Mn2FePd3 (Cmmm)

Mn2FePd3 was built from Mn2FeNi3 (P2/m; itself made from NiMn by substitution) by replacing Ni by Pd. Relaxed with LDA (VASP) in place of LDA (Quantum ESPRESSO), this cell has proportions that differ by 5%, so its geometry is uncertain.

Structure relaxed by LDA in the program Quantum ESPRESSO. Also run on that structure: LAK (VASP) and PBE (VASP).

Computing times, on virtual CPUs of a shared server
Method | k-points | One run
LDA (Quantum ESPRESSO) | 11×10×11 | 4.3 min on 16 CPUs
PBE (VASP) | 11×10×11 | not given
LAK (VASP) | 11×10×11 | not given
One run is the wall time to compute the 6-atom cell from scratch, at fixed geometry with those k-points, plus any analysis of its bands, orbitals and charges, which differs between methods.

The density of states is a broadened average over interpolated bands, and can be 20% or more from the value at the Fermi level itself. The formation energy's elemental references include antiferromagnetic fcc Mn. The spins were started parallel, and another order may lie lower.

The crystal is orthorhombic (Cmmm). Its primitive cell in POSCAR format:
Mn2FePd3
1.0
3.7094 0 -0.025
0 3.6709 0
-1.8167 0 5.6614
Mn Fe Pd
2 1 3
Direct
0.6573 0 0.8145
0.3427 0 0.1855
0 0 0.5
0.8342 0.5 0.1684
0.5 0.5 0.5
0.1658 0.5 0.8316

In LDA it is unstable against its elements.

Method | Formation energy (eV/atom) | Spin moment per atom (μB) | Volume per atom (Å³) | Density of states at E_F (states/eV per atom)
LDA | 0.134 | 1.28 | 12.82 | 1.53
LAK | n/a | 1.92 | n/a | 0.47
PBE | n/a | 1.78 | n/a | 0.97

It has no band gap in LDA, and the states at the Fermi level are mainly Fe d, Mn d and Pd d. In VASP, LDA converged to another spin state. The machine-learned potential PET-OMat-S has no result, as it relaxes the parent to another structure.